Relaxed structures: Y3In4Al2

In Y3In4Al2, every In atom was replaced by Mg, Cu or Ag. Each began in the structure of Y3In4Al2, and the atoms and the lattice relaxed within its symmetry.

Y3In4Al2 (C2/m), unstable to distortion according to a learned potential, relaxed in r2SCAN (our DFT code):
{"group": "C2/m", "cell": {"a": 10.988, "b": 4.776, "c": 8.994, "beta": 115.48}, "sites": [["Al", "4i", 0.1076, 0.5, 0.2779], ["In", "4i", 0.0662, 0, 0.3943], ["In", "4i", 0.2046, 0.5, 0.0463], ["Y", "2a", 0, 0, 0], ["Y", "4i", 0.1661, 0.5, 0.6672]]}

Y3In4Al2 (C2/m), unstable to distortion according to a learned potential, relaxed in PBEsol (GPAW):
{"group": "C2/m", "cell": {"a": 10.832, "b": 4.746, "c": 8.92, "beta": 116.38}, "sites": [["Al", "4i", 0.1091, 0.5, 0.2788], ["In", "4i", 0.0664, 0, 0.3948], ["In", "4i", 0.206, 0.5, 0.0471], ["Y", "2a", 0, 0, 0], ["Y", "4i", 0.1656, 0.5, 0.6673]]}

Y3In4Al2 (C2/m), unstable to distortion according to a learned potential, relaxed in optPBE-vdW (VASP):
{"group": "C2/m", "cell": {"a": 11.03, "b": 4.845, "c": 9.093, "beta": 116.7}, "sites": [["Al", "4i", 0.109, 0.5, 0.2794], ["In", "4i", 0.0668, 0, 0.3943], ["In", "4i", 0.2049, 0.5, 0.0475], ["Y", "2a", 0, 0, 0], ["Y", "4i", 0.1653, 0.5, 0.6672]]}

Y3In4Al2 (C2/m), unstable to distortion according to a learned potential, relaxed in LDA (our DFT code):
{"group": "C2/m", "cell": {"a": 10.742, "b": 4.697, "c": 8.828, "beta": 116.1}, "sites": [["Al", "4i", 0.1088, 0.5, 0.2788], ["In", "4i", 0.0671, 0, 0.3954], ["In", "4i", 0.2055, 0.5, 0.0467], ["Y", "2a", 0, 0, 0], ["Y", "4i", 0.1655, 0.5, 0.6673]]}

Y3In4Al2 (C2/m), unstable to distortion according to a learned potential, relaxed in r2SCAN+SOC (our DFT code):
{"group": "C2/m", "cell": {"a": 10.989, "b": 4.771, "c": 8.987, "beta": 115.37}, "sites": [["Al", "4i", 0.1074, 0.5, 0.2777], ["In", "4i", 0.0665, 0, 0.3947], ["In", "4i", 0.2041, 0.5, 0.0457], ["Y", "2a", 0, 0, 0], ["Y", "4i", 0.1662, 0.5, 0.6673]]}

Y3In4Al2 (C2/m), unstable to distortion according to a learned potential, relaxed in HSE06 (our DFT code):
{"group": "C2/m", "cell": {"a": 10.981, "b": 4.782, "c": 8.997, "beta": 115.67}, "sites": [["Al", "4i", 0.1063, 0.5, 0.277], ["In", "4i", 0.0669, 0, 0.3955], ["In", "4i", 0.2037, 0.5, 0.0451], ["Y", "2a", 0, 0, 0], ["Y", "4i", 0.1665, 0.5, 0.6673]]}

Y3Mg4Al2 (C2/m), relaxed in PBEsol (GPAW):
{"group": "C2/m", "cell": {"a": 10.892, "b": 4.904, "c": 9.195, "beta": 119.95}, "sites": [["Al", "4i", 0.109, 0.5, 0.2756], ["Mg", "4i", 0.0717, 0, 0.3991], ["Mg", "4i", 0.2055, 0.5, 0.0441], ["Y", "2a", 0, 0, 0], ["Y", "4i", 0.1655, 0.5, 0.6665]]}

Y3Mg4Al2 (C2/m), relaxed in optPBE-vdW (VASP):
{"group": "C2/m", "cell": {"a": 11.006, "b": 4.939, "c": 9.283, "beta": 119.52}, "sites": [["Al", "4i", 0.1088, 0.5, 0.2752], ["Mg", "4i", 0.0732, 0, 0.4008], ["Mg", "4i", 0.2049, 0.5, 0.0431], ["Y", "2a", 0, 0, 0], ["Y", "4i", 0.1653, 0.5, 0.6675]]}

Y3Mg4Al2 (C2/m), relaxed in LDA (our DFT code):
{"group": "C2/m", "cell": {"a": 10.772, "b": 4.853, "c": 9.089, "beta": 119.91}, "sites": [["Al", "4i", 0.1092, 0.5, 0.2756], ["Mg", "4i", 0.0724, 0, 0.3997], ["Mg", "4i", 0.2052, 0.5, 0.0438], ["Y", "2a", 0, 0, 0], ["Y", "4i", 0.1652, 0.5, 0.6666]]}

Y3Mg4Al2 (C2/m), relaxed in r2SCAN+SOC (our DFT code):
{"group": "C2/m", "cell": {"a": 11.014, "b": 4.929, "c": 9.271, "beta": 119.41}, "sites": [["Al", "4i", 0.1088, 0.5, 0.2752], ["Mg", "4i", 0.0725, 0, 0.3993], ["Mg", "4i", 0.2052, 0.5, 0.0441], ["Y", "2a", 0, 0, 0], ["Y", "4i", 0.1652, 0.5, 0.667]]}

Y3Mg4Al2 (C2/m), relaxed in HSE06 (our DFT code):
{"group": "C2/m", "cell": {"a": 11.021, "b": 4.927, "c": 9.282, "beta": 119.25}, "sites": [["Al", "4i", 0.1085, 0.5, 0.2747], ["Mg", "4i", 0.0746, 0, 0.4015], ["Mg", "4i", 0.2035, 0.5, 0.0418], ["Y", "2a", 0, 0, 0], ["Y", "4i", 0.1654, 0.5, 0.6677]]}

Y3Cu4Al2 (C2/m), relaxed in PBEsol (GPAW):
{"group": "C2/m", "cell": {"a": 10.54, "b": 4.256, "c": 8.136, "beta": 113.6}, "sites": [["Al", "4i", 0.1652, 0.5, 0.3357], ["Cu", "4i", 0.0826, 0, 0.4174], ["Cu", "4i", 0.2279, 0.5, 0.0685], ["Y", "2a", 0, 0, 0], ["Y", "4i", 0.1361, 0.5, 0.6968]]}

Y3Cu4Al2 (C2/m), relaxed in optPBE-vdW (VASP):
{"group": "C2/m", "cell": {"a": 10.662, "b": 4.317, "c": 8.288, "beta": 113.33}, "sites": [["Al", "4i", 0.1597, 0.5, 0.3289], ["Cu", "4i", 0.0853, 0, 0.4175], ["Cu", "4i", 0.2246, 0.5, 0.0666], ["Y", "2a", 0, 0, 0], ["Y", "4i", 0.1379, 0.5, 0.6943]]}

Y3Cu4Al2 (C2/m), relaxed in LDA (our DFT code):
{"group": "C2/m", "cell": {"a": 10.449, "b": 4.196, "c": 8.017, "beta": 113.6}, "sites": [["Al", "4i", 0.167, 0.5, 0.3377], ["Cu", "4i", 0.0825, 0, 0.4179], ["Cu", "4i", 0.2284, 0.5, 0.0688], ["Y", "2a", 0, 0, 0], ["Y", "4i", 0.1349, 0.5, 0.6978]]}

Y3Cu4Al2 (C2/m), relaxed in r2SCAN+SOC (our DFT code):
{"group": "C2/m", "cell": {"a": 10.662, "b": 4.273, "c": 8.189, "beta": 113.33}, "sites": [["Al", "4i", 0.1661, 0.5, 0.337], ["Cu", "4i", 0.0847, 0, 0.4189], ["Cu", "4i", 0.2278, 0.5, 0.0692], ["Y", "2a", 0, 0, 0], ["Y", "4i", 0.1356, 0.5, 0.6972]]}

Y3Cu4Al2 (C2/m), relaxed in HSE06 (our DFT code):
{"group": "C2/m", "cell": {"a": 10.685, "b": 4.324, "c": 8.27, "beta": 113.54}, "sites": [["Al", "4i", 0.162, 0.5, 0.3331], ["Cu", "4i", 0.0859, 0, 0.4186], ["Cu", "4i", 0.2264, 0.5, 0.0692], ["Y", "2a", 0, 0, 0], ["Y", "4i", 0.1383, 0.5, 0.6956]]}

Y3Ag4Al2 (C2/m), relaxed in PBEsol (GPAW):
{"group": "C2/m", "cell": {"a": 10.654, "b": 4.568, "c": 8.636, "beta": 115.86}, "sites": [["Ag", "4i", 0.0817, 0, 0.4075], ["Ag", "4i", 0.2191, 0.5, 0.0655], ["Al", "4i", 0.1438, 0.5, 0.3138], ["Y", "2a", 0, 0, 0], ["Y", "4i", 0.1496, 0.5, 0.6843]]}

Y3Ag4Al2 (C2/m), relaxed in optPBE-vdW (VASP):
{"group": "C2/m", "cell": {"a": 10.837, "b": 4.634, "c": 8.793, "beta": 115.61}, "sites": [["Ag", "4i", 0.0827, 0, 0.4074], ["Ag", "4i", 0.213, 0.5, 0.0609], ["Al", "4i", 0.1348, 0.5, 0.3048], ["Y", "2a", 0, 0, 0], ["Y", "4i", 0.1522, 0.5, 0.6809]]}

Y3Ag4Al2 (C2/m), relaxed in LDA (our DFT code):
{"group": "C2/m", "cell": {"a": 10.532, "b": 4.521, "c": 8.543, "beta": 115.99}, "sites": [["Ag", "4i", 0.0811, 0, 0.4067], ["Ag", "4i", 0.2199, 0.5, 0.0666], ["Al", "4i", 0.1454, 0.5, 0.3156], ["Y", "2a", 0, 0, 0], ["Y", "4i", 0.149, 0.5, 0.6848]]}

Y3Ag4Al2 (C2/m), relaxed in r2SCAN+SOC (our DFT code):
{"group": "C2/m", "cell": {"a": 10.798, "b": 4.593, "c": 8.72, "beta": 115.12}, "sites": [["Ag", "4i", 0.085, 0, 0.41], ["Ag", "4i", 0.217, 0.5, 0.0643], ["Al", "4i", 0.142, 0.5, 0.312], ["Y", "2a", 0, 0, 0], ["Y", "4i", 0.1495, 0.5, 0.6834]]}

Y3Ag4Al2 (C2/m), relaxed in HSE06 (our DFT code):
{"group": "C2/m", "cell": {"a": 10.824, "b": 4.626, "c": 8.768, "beta": 115.4}, "sites": [["Ag", "4i", 0.0838, 0, 0.4087], ["Ag", "4i", 0.2171, 0.5, 0.0645], ["Al", "4i", 0.14, 0.5, 0.3103], ["Y", "2a", 0, 0, 0], ["Y", "4i", 0.1511, 0.5, 0.6824]]}

Y3Mg4Al2 (C2/m), held on the lattice of Y3In4Al2, relaxed in r2SCAN (our DFT code):
{"group": "C2/m", "cell": {"a": 10.988, "b": 4.776, "c": 8.994, "beta": 115.49}, "sites": [["Al", "4i", 0.1076, 0.5, 0.2753], ["Mg", "4i", 0.0631, 0, 0.3914], ["Mg", "4i", 0.2092, 0.5, 0.0482], ["Y", "2a", 0, 0, 0], ["Y", "4i", 0.1676, 0.5, 0.6652]]}

Y3Mg4Al2 (C2/m), held on the lattice of Y3In4Al2, relaxed in PBEsol (GPAW):
{"group": "C2/m", "cell": {"a": 10.833, "b": 4.744, "c": 8.92, "beta": 116.38}, "sites": [["Al", "4i", 0.1086, 0.5, 0.276], ["Mg", "4i", 0.0678, 0, 0.396], ["Mg", "4i", 0.2078, 0.5, 0.0464], ["Y", "2a", 0, 0, 0], ["Y", "4i", 0.1662, 0.5, 0.6663]]}

Y3Mg4Al2 (C2/m), held on the lattice of Y3In4Al2, relaxed in optPBE-vdW (VASP):
{"group": "C2/m", "cell": {"a": 11.032, "b": 4.844, "c": 9.093, "beta": 116.7}, "sites": [["Al", "4i", 0.1083, 0.5, 0.2757], ["Mg", "4i", 0.0687, 0, 0.3969], ["Mg", "4i", 0.2074, 0.5, 0.0458], ["Y", "2a", 0, 0, 0], ["Y", "4i", 0.1661, 0.5, 0.6667]]}

Y3Mg4Al2 (C2/m), held on the lattice of Y3In4Al2, relaxed in LDA (our DFT code):
{"group": "C2/m", "cell": {"a": 10.742, "b": 4.698, "c": 8.827, "beta": 116.08}, "sites": [["Al", "4i", 0.1087, 0.5, 0.2761], ["Mg", "4i", 0.0692, 0, 0.3972], ["Mg", "4i", 0.2072, 0.5, 0.0457], ["Y", "2a", 0, 0, 0], ["Y", "4i", 0.1658, 0.5, 0.6665]]}

Y3Mg4Al2 (C2/m), held on the lattice of Y3In4Al2, relaxed in r2SCAN+SOC (our DFT code):
{"group": "C2/m", "cell": {"a": 10.988, "b": 4.772, "c": 8.988, "beta": 115.39}, "sites": [["Al", "4i", 0.1074, 0.5, 0.2752], ["Mg", "4i", 0.0629, 0, 0.3912], ["Mg", "4i", 0.2092, 0.5, 0.0481], ["Y", "2a", 0, 0, 0], ["Y", "4i", 0.1678, 0.5, 0.6651]]}

Y3Mg4Al2 (C2/m), held on the lattice of Y3In4Al2, relaxed in HSE06 (our DFT code):
{"group": "C2/m", "cell": {"a": 10.982, "b": 4.782, "c": 8.998, "beta": 115.68}, "sites": [["Al", "4i", 0.1079, 0.5, 0.2754], ["Mg", "4i", 0.0674, 0, 0.3955], ["Mg", "4i", 0.2073, 0.5, 0.046], ["Y", "2a", 0, 0, 0], ["Y", "4i", 0.1669, 0.5, 0.6665]]}
